Relaxed structures: Hf3TiC4

Biaxial strain was applied to Hf3TiC4 in the (001) plane. Positive strain is tensile. Indices refer to the conventional cell of the ordered crystal (Pmmm). On the cubic axes of the simpler crystal in which Ti and Hf aren't told apart, (001) is of the type {110}. The atoms and the rest of the lattice relaxed, so that the only stress is the imposed one.

Hf3TiC4 (Pmmm), -2% biaxial strain in the (001) plane, relaxed in PBEsol (VASP):
{"group": "Pmmm", "cell": {"a": 3.145, "b": 4.451, "c": 6.484}, "sites": [["C", "1e", 0, 0.5, 0], ["C", "1g", 0, 0.5, 0.5], ["C", "2s", 0.5, 0, 0.2588], ["Hf", "1a", 0, 0, 0], ["Hf", "2t", 0.5, 0.5, 0.2541], ["Ti", "1c", 0, 0, 0.5]]}

Hf3TiC4 (Pmmm), -1% biaxial strain in the (001) plane, relaxed in PBEsol (VASP):
{"group": "Pmmm", "cell": {"a": 3.178, "b": 4.496, "c": 6.448}, "sites": [["C", "1e", 0, 0.5, 0], ["C", "1g", 0, 0.5, 0.5], ["C", "2s", 0.5, 0, 0.2587], ["Hf", "1a", 0, 0, 0], ["Hf", "2t", 0.5, 0.5, 0.2538], ["Ti", "1c", 0, 0, 0.5]]}

Hf3TiC4 (Pmmm), +1% biaxial strain in the (001) plane, relaxed in PBEsol (VASP):
{"group": "Pmmm", "cell": {"a": 3.242, "b": 4.587, "c": 6.381}, "sites": [["C", "1e", 0, 0.5, 0], ["C", "1g", 0, 0.5, 0.5], ["C", "2s", 0.5, 0, 0.2585], ["Hf", "1a", 0, 0, 0], ["Hf", "2t", 0.5, 0.5, 0.2534], ["Ti", "1c", 0, 0, 0.5]]}

Hf3TiC4 (Pmmm), +2% biaxial strain in the (001) plane, relaxed in PBEsol (VASP):
{"group": "Pmmm", "cell": {"a": 3.274, "b": 4.632, "c": 6.351}, "sites": [["C", "1e", 0, 0.5, 0], ["C", "1g", 0, 0.5, 0.5], ["C", "2s", 0.5, 0, 0.2583], ["Hf", "1a", 0, 0, 0], ["Hf", "2t", 0.5, 0.5, 0.2532], ["Ti", "1c", 0, 0, 0.5]]}

Hf3TiC4 (Pmmm), +2% biaxial strain in the (001) plane, relaxed in r2SCAN (VASP):
{"group": "Pmmm", "cell": {"a": 3.296, "b": 4.664, "c": 6.399}, "sites": [["C", "1e", 0, 0.5, 0], ["C", "1g", 0, 0.5, 0.5], ["C", "2s", 0.5, 0, 0.2576], ["Hf", "1a", 0, 0, 0], ["Hf", "2t", 0.5, 0.5, 0.2532], ["Ti", "1c", 0, 0, 0.5]]}

Hf3TiC4 (Pmmm), +2% biaxial strain in the (001) plane, other dimensions held, relaxed in PBEsol (VASP):
{"group": "Pmmm", "cell": {"a": 3.274, "b": 4.632, "c": 6.413}, "sites": [["C", "1e", 0, 0.5, 0], ["C", "1g", 0, 0.5, 0.5], ["C", "2s", 0.5, 0, 0.2581], ["Hf", "1a", 0, 0, 0], ["Hf", "2t", 0.5, 0.5, 0.2533], ["Ti", "1c", 0, 0, 0.5]]}
